Computed properties of Rb4HCl3 (Cmmm)

The starting structure is a calculated one from the Alexandria database (agm006016342).

Method
We optimised the atoms and lattice with plane-wave r2SCAN in our DFT code, keeping the symmetry. We then ran the hybrid HSE06 (VASP) on the result. For comparison we relaxed it with PBEsol (our DFT code).

Computing times, on virtual CPUs of a shared Intel Xeon server
Method | k-points | One run
r2SCAN (our DFT code) | 3×3×5 | 60 s on 1 CPU
PBEsol (our DFT code) | 3×3×5 | 36 s on 1 CPU
r2SCAN+D3(BJ)-ATM (our DFT code) | 3×3×5 | 48 s on 1 CPU
TASK (GPAW) | 3×3×5 | not given
HSE06 (VASP) | 2×2×3 | not given
HSE06+BSE (VASP) | 3×3×5 | not given
One run is the wall time to compute the 8-atom cell from scratch, at fixed geometry with those k-points, plus any analysis of its bands, orbitals and charges, which differs between methods. The time of a method with +BSE in its name includes its semilocal bands and screening, but not the run whose gap it borrows.

Structure
data_Rb4HCl3
_symmetry_space_group_name_H-M 'Cmmm'
_symmetry_Int_Tables_number 65
_cell_length_a 9.214
_cell_length_b 13.013
_cell_length_c 4.601
_cell_angle_alpha 90
_cell_angle_beta 90
_cell_angle_gamma 90
loop_
_atom_site_label
_atom_site_fract_x
_atom_site_fract_y
_atom_site_fract_z
H1 0 0.5 0.5
Cl1 0 0 0.5
Cl2 0.25 0.25 0
Rb1 0.2613 0 0
Rb2 0 0.2566 0.5

Stability
At 0 K, r2SCAN finds no imaginary vibration at the zone centre.

Properties
Band gap (eV): r2SCAN gives 4.11, HSE06 gives 4.70, PBEsol gives 3.60
Formation energy (eV/atom): r2SCAN gives −1.726, PBEsol gives −1.532
Volume per atom (Å³): r2SCAN gives 34.48, PBEsol gives 33.32
Mean static permittivity: r2SCAN gives 6.0, PBEsol gives 6.7
Bulk modulus (GPa): PBEsol gives 15
Harmonic-mean electron mass (m_e): PBEsol gives 0.917

In r2SCAN the gap is indirect; the conduction edge is mainly Rb s. TASK in the program GPAW disagrees on the band gap, giving 6.55 eV. The hybrid M11 in the program VASP has no result, as it failed a test of convergence. Excitons were added by the Bethe-Salpeter equation (HSE06+BSE, in VASP), on PBEsol bands moved rigidly to the gap of HSE06. In tests, such excitons' binding energies lay up to 35% above those of published calculations. The ions are held still. In a polar crystal their screening weakens the real binding, at times severalfold if it is well under 1 eV. The equation's k-mesh and limited bands can put its refractive index 5% off, or 10% near the absorption edge. HSE06's gap is often 1 to 3 eV too narrow in a wide-gap crystal, and about 1 eV in a thin film, which puts the excitons too low by as much, and an index up to 15% too high. In HSE06+BSE, the lowest direct exciton's binding energy is 1.50 eV, the lowest bright exciton's energy is 3.41 eV and the mean refractive index at 589 nm is 1.79. The binding energy counts from the smallest direct gap, and that exciton is bright.